Relaxed structures: YCo

In YCo, a fraction x of the Y atoms was replaced by Lu. Every composition used one cell of 8 atoms with 4 of these sites, and the atoms and the lattice relaxed.

YCo (P21/m), relaxed in r2SCAN:
{"group": "P2_1/m", "cell": {"a": 4.132, "b": 3.866, "c": 5.441, "beta": 112.31}, "sites": [["Co", "2e", 0.4484, 0.25, 0.8971], ["Y", "2e", 0.1451, 0.25, 0.2902]]}

YCo (P21/m), relaxed in PBEsol:
{"group": "P2_1/m", "cell": {"a": 3.984, "b": 3.815, "c": 5.439, "beta": 111.47}, "sites": [["Co", "2e", 0.4431, 0.75, 0.8858], ["Y", "2e", 0.1444, 0.75, 0.2888]]}

Y3LuCo4 (Cm), relaxed in PBEsol:
{"group": "Cm", "cell": {"a": 7.92, "b": 7.595, "c": 5.394, "beta": 111.51}, "sites": [["Co", "2a", 0.1494, 0, 0.1091], ["Co", "2a", 0.157, 0.5, 0.117], ["Co", "4b", 0.0954, 0.2511, 0.8812], ["Lu", "2a", 0.3035, 0.5, 0.7149], ["Y", "2a", 0.3032, 0, 0.7118], ["Y", "4b", 0.4481, 0.2504, 0.2924]]}

YLuCo2 (Pm), relaxed in r2SCAN:
{"group": "Pm", "cell": {"a": 4.045, "b": 3.814, "c": 5.386, "beta": 112.04}, "sites": [["Co", "1a", 0.5508, 0, 0.1019], ["Co", "1b", 0.4429, 0.5, 0.8855], ["Lu", "1a", 0.858, 0, 0.716], ["Y", "1b", 0.1483, 0.5, 0.2967]]}

YLuCo2 (Pm), relaxed in PBEsol:
{"group": "Pm", "cell": {"a": 3.932, "b": 3.779, "c": 5.357, "beta": 111.52}, "sites": [["Co", "1a", 0.556, 0, 0.1122], ["Co", "1b", 0.4387, 0.5, 0.877], ["Lu", "1a", 0.8576, 0, 0.7153], ["Y", "1b", 0.1477, 0.5, 0.2954]]}

YLu3Co4 (Cm), relaxed in PBEsol:
{"group": "Cm", "cell": {"a": 7.805, "b": 7.523, "c": 5.311, "beta": 111.54}, "sites": [["Co", "2a", 0.1515, 0, 0.1177], ["Co", "2a", 0.1595, 0.5, 0.1271], ["Co", "4b", 0.0958, 0.2513, 0.8828], ["Lu", "2a", 0.3019, 0.5, 0.7081], ["Lu", "4b", 0.4471, 0.2502, 0.2883], ["Y", "2a", 0.3013, 0, 0.7048]]}

LuCo (P21/m), relaxed in r2SCAN:
{"group": "P2_1/m", "cell": {"a": 3.973, "b": 3.772, "c": 5.294, "beta": 112.01}, "sites": [["Co", "2e", 0.4436, 0.75, 0.8867], ["Lu", "2e", 0.1459, 0.75, 0.2919]]}

LuCo (P21/m), relaxed in PBEsol:
{"group": "P2_1/m", "cell": {"a": 3.872, "b": 3.744, "c": 5.271, "beta": 111.54}, "sites": [["Co", "2e", 0.4393, 0.75, 0.8783], ["Lu", "2e", 0.1458, 0.75, 0.2916]]}

LuCo (P21/m), relaxed in HSE06 (doubtful: it relaxed to a cell whose proportions differ from the given one's by over 8%):
{"group": "P2_1/m", "cell": {"a": 3.816, "b": 3.665, "c": 5.662, "beta": 109.68}, "sites": [["Co", "2e", 0.4415, 0.75, 0.8826], ["Lu", "2e", 0.1414, 0.75, 0.2829]]}
